Sn3Se4Te2 (P3m1)

Sn3Se4Te2 was derived from Pt3Se4Te2 (P3m1; itself made from PtSe2 by substitution) by replacing Pt by Sn.

How was it computed?
The geometry is from rVV10 (our DFT code, 420 eV cutoff) under symmetry constraints. Single-point runs followed with LAK (VASP).

Computing times, on virtual CPUs of a shared Intel Xeon (Granite Rapids) server
Method | k-points | One run
rVV10 (our DFT code) | 10×10×3 | 4 min on 1 CPU
LAK (VASP) | 10×10×3 | not given
One run is the wall time to compute the 9-atom cell from scratch, at fixed geometry with those k-points, plus any analysis of its bands, orbitals and charges, which differs between methods.

The cell's proportions changed by 23% as it relaxed. The density of states is a broadened average over interpolated bands, and can be 20% or more from the value at the Fermi level itself. The geometry comes from the rVV10 functional, which tends to make lattice constants too large, by up to about 3%.

Where are the atoms?
The crystal is trigonal (P3m1). Its primitive cell in fractional coordinates:
a, b, c = 4.019, 4.019, 18.622 Å; α, β, γ = 90°, 90°, 120°
Se 0.6667 0.3333 0.2344
Se 0.3333 0.6667 0.0923
Se 0.6667 0.3333 0.5759
Se 0.6667 0.3333 0.921
Te 0.3333 0.6667 0.4225
Te 0.3333 0.6667 0.7643
Sn 0 0 0.007
Sn 0 0 0.32
Sn 0 0 0.6626

What does the calculation predict?
Formation energy (eV/atom): rVV10 gives −0.205
Volume per atom (Å³): rVV10 gives 28.94
Density of states at E_F (states/eV per atom): rVV10 gives 0.40, LAK gives 0.18

It has no band gap in rVV10, and the states at the Fermi level are mainly Te p and Se p.